Relaxed structures: BaNbMnAs2

Films of BaNbMnAs2 with (100) faces were cut to different thicknesses. Each has the bulk's composition, and bare surfaces. The in-plane lattice was held at the bulk's, and all atoms relaxed.

The (100) surface of BaNbMnAs2 (I-4m2), 4.0 Å film, spin-polarized, relaxed in PBEsol (Quantum ESPRESSO):
10
Lattice="3.981 0 0 0 13.7245 0 0 0 14.9879" pbc="T T F"
As 1.99 11.406 5.839
As 1.99 2.489 6.106
Nb 0 9.931 6.425
Ba 0 0.029 6.809
Mn 0 3.594 6.891
Mn 1.99 10.456 8.097
Ba 1.99 6.891 8.179
Nb 1.99 3.069 8.563
As 0 9.351 8.882
As 0 4.543 9.148

The (100) surface of BaNbMnAs2 (I-4m2), 6.0 Å film, spin-polarized, relaxed in PBEsol (Quantum ESPRESSO):
15
Lattice="3.981 0 0 0 13.7245 0 0 0 16.9758" pbc="T T F"
Ba 1.99 6.919 6.341
As 1.99 2.147 6.382
Mn 0 3.464 6.669
Nb 0 10.198 6.914
As 1.99 11.763 6.995
Ba 0 0.238 8.488
Nb 1.99 3.623 8.488
As 0 5.223 8.488
As 0 8.217 8.488
Mn 1.99 9.788 8.488
As 1.99 11.763 9.98
Nb 0 10.198 10.062
Mn 0 3.464 10.307
As 1.99 2.147 10.594
Ba 1.99 6.919 10.635

The (100) surface of BaNbMnAs2 (I-4m2), 8.0 Å film, spin-polarized, relaxed in PBEsol (Quantum ESPRESSO):
20
Lattice="3.981 0 0 0 13.7245 0 0 0 18.9637" pbc="T T F"
As 1.99 11.53 6.418
As 1.99 2.697 6.53
Ba 1.99 6.568 6.722
Nb 0 10.005 6.687
Mn 0 3.828 7.216
Ba 0 0.226 7.71
Mn 1.99 9.877 8.336
As 0 8.275 8.591
Nb 1.99 3.564 9.03
As 0 5.19 9.313
As 1.99 12.052 9.65
Nb 0 10.426 9.934
As 1.99 1.412 10.372
Mn 0 3.015 10.627
Ba 1.99 7.088 11.254
Mn 1.99 10.69 11.748
Ba 0 13.431 12.242
Nb 1.99 3.143 12.277
As 0 9.56 12.434
As 0 4.668 12.546
